CaCu2AlS4 (I-42m)

CaCu2AlS4 was modelled from CaAg2AlS4 (I-42m) by replacing Ag by Cu.

r2SCAN: meta-GGA DFT (our DFT code), gave the structure
HSE06: hybrid DFT (our DFT code), at the r2SCAN geometry
PBEsol: plane-wave DFT (our DFT code), relaxed for itself
HSEsol+SOC: hybrid DFT (our DFT code), at the r2SCAN geometry

Computing times, on virtual CPUs of a shared AMD EPYC server
Method | k-points | One run
r2SCAN (our DFT code) | 7×7×7 | 51 s on 1 CPU
r2SCAN (GPAW) | 7×7×7 | not given
PBEsol (our DFT code) | 7×7×7 | 30 s on 1 CPU
v2-sregTM (VASP) | 7×7×7 | not given
MS2 (GPAW) | 7×7×7 | not given
HSE06 (our DFT code) | 6×6×6 | 60 s on 4 CPUs
HSEsol+SOC (our DFT code) | 6×6×6 | 2.8 min on 12 CPUs
One run is the wall time to compute the 8-atom cell from scratch, at fixed geometry with those k-points, plus any analysis of its bands, orbitals and charges, which differs between methods.

The formation energy's elemental references include the S8 molecule. HSE06 tends to make a metal's bands too wide and its moments too large, so a GGA is often nearer to measurement. HSEsol+SOC tends to make a metal's bands too wide and its moments too large, so a GGA is often nearer to measurement. HSEsol is HSE06's screened hybrid on PBEsol in place of PBE. The density of states is a broadened average over interpolated bands, and can be 20% or more from the value at the Fermi level itself. A review of the runs doubts the density of states, as the average over energy may be far from the value at the Fermi level itself, and can even change the other way.

Property | Method and value
Formation energy (eV/atom) | r2SCAN gives −1.108, PBEsol gives −0.957
Volume per atom (Å³) | r2SCAN gives 18.78, PBEsol gives 18.12
Bulk modulus (GPa) | PBEsol gives 70
Density of states at E_F (states/eV per atom) | r2SCAN gives 0.39, HSE06 gives 0.31, PBEsol gives 0.35, HSEsol+SOC gives 0.31
Shear modulus (GPa) | PBEsol gives 25
Debye temperature from elasticity (K) | PBEsol gives 330
Highest phonon at Γ (cm⁻¹) | PBEsol gives 448

It has no band gap in r2SCAN, and the states at the Fermi level are mainly S p and Cu d. It has none in HSE06 or HSEsol+SOC either. The machine-learned potential SevenNet-0 has no result, as it relaxes the crystal to another structure.

At 0 K, PBEsol finds no imaginary vibration in a supercell of 64 atoms.

data_CaCu2AlS4
_symmetry_space_group_name_H-M 'I-42m'
_symmetry_Int_Tables_number 121
_cell_length_a 6.311
_cell_length_b 6.311
_cell_length_c 7.546
_cell_angle_alpha 90
_cell_angle_beta 90
_cell_angle_gamma 90
loop_
_atom_site_label
_atom_site_fract_x
_atom_site_fract_y
_atom_site_fract_z
Al1 0 0 0.5
S1 0.2066 0.2066 0.3306
Ca1 0 0 0
Cu1 0 0.5 0.25